Computed properties of Zr2NbMo2C5 (I4/mmm)

This crystal was modelled from Ta2NbMo2C5 (I4/mmm; itself made from TaC by substitution) by replacing Ta by Zr.

How was it computed?
Structure relaxed by PBE in the program VASP. Relaxed separately: the machine-learned potential PET-MAD-S 1.6.

Computing times, on virtual CPUs of a shared server
Method | k-points | One run
PBE (VASP) | 10×10×10 | 2.9 min on 6 CPUs
r2SCAN (VASP) | 10×10×10 | 11 min on 6 CPUs
PET-MAD-S 1.6 | n/a | 1.1 s on 1 CPU
One run is the wall time to compute the 10-atom cell from scratch, at fixed geometry with those k-points, plus any analysis of its bands, orbitals and charges, which differs between methods.

A machine-learned potential finds that this structure, once disturbed, distorts and gains at least 21 meV per atom. The density of states is a broadened average over interpolated bands, and can be 20% or more from the value at the Fermi level itself. The formation energy's elemental references include diamond-cubic C.

Where are the atoms?
data_Zr2NbMo2C5
_symmetry_space_group_name_H-M 'I4/mmm'
_symmetry_Int_Tables_number 139
_cell_length_a 3.205
_cell_length_b 3.205
_cell_length_c 22.536
_cell_angle_alpha 90
_cell_angle_beta 90
_cell_angle_gamma 90
loop_
_atom_site_label
_atom_site_fract_x
_atom_site_fract_y
_atom_site_fract_z
C1 0 0 0
C2 0 0 0.403
C3 0 0 0.1958
Nb1 0 0 0.5
Mo1 0 0 0.0971
Zr1 0 0 0.3025

What does the calculation predict?
Property | PBE | PET-MAD-S 1.6
Formation energy (eV/atom) | −0.420 | −0.492
Volume per atom (Å³) | 11.57 | 11.55
Bulk modulus (GPa) | n/a | 253
Density of states at E_F (states/eV per atom) | 0.40 | n/a

It has no band gap in PBE.

What is known of its stability?
At 0 K, PET-MAD-S 1.6 finds it unstable, with imaginary vibration at the zone centre (down to 47i cm⁻¹).